Crystal record: Mg3Sn2S2 (R-3m)

This crystal was built from Ni3Sn2S2 (R-3m) by replacing Ni by Mg.

How was it computed?
The geometry is from PBEsol (our DFT code, 420 eV cutoff) under symmetry constraints. Values from r2SCAN (our DFT code) and PBE (VASP) follow a separate relaxation.

Computing times, on virtual CPUs of a shared Intel Xeon (Granite Rapids) server
Method | k-points | One run
PBEsol (our DFT code) | 8×8×8 | 51 s on 1 CPU
PBE (VASP) | 8×8×8 | not given
r2SCAN (our DFT code) | 8×8×8 | 1.9 min on 1 CPU
One run is the wall time to compute the 7-atom cell from scratch, at fixed geometry with those k-points, plus any analysis of its bands, orbitals and charges, which differs between methods.

A machine-learned potential finds that this structure, once disturbed, distorts and gains at least 59 meV per atom. The density of states is a broadened average over interpolated bands, and can be 20% or more from the value at the Fermi level itself. The formation energy's elemental references include the S8 molecule.

Where are the atoms?
data_Mg3Sn2S2
_symmetry_space_group_name_H-M 'R-3m'
_symmetry_Int_Tables_number 166
_cell_length_a 6.146
_cell_length_b 6.146
_cell_length_c 14.211
_cell_angle_alpha 90
_cell_angle_beta 90
_cell_angle_gamma 120
loop_
_atom_site_label
_atom_site_fract_x
_atom_site_fract_y
_atom_site_fract_z
S1 0 0 0.2093
Mg1 0 0.5 0
Sn1 0 0 0
Sn2 0 0 0.5

What does the calculation predict?
Property | Method and value
Formation energy (eV/atom) | PBEsol gives −0.377, r2SCAN gives −0.407, PBE gives −0.341
Volume per atom (Å³) | PBEsol gives 22.14, r2SCAN gives 22.82, PBE gives 23.30
Density of states at E_F (states/eV per atom) | PBEsol gives 0.39, r2SCAN gives 0.34, PBE gives 0.41
Highest phonon at Γ (cm⁻¹) | PBEsol gives 369, r2SCAN gives 378

It has no band gap in PBEsol, and the states at the Fermi level are mainly Sn p and S p. The machine-learned potential MACE-MPA-0 has no result, as it relaxes the crystal to another structure.

What is known of its stability?
At 0 K, PBEsol finds it unstable, with imaginary vibration at the zone centre (down to 73i cm⁻¹).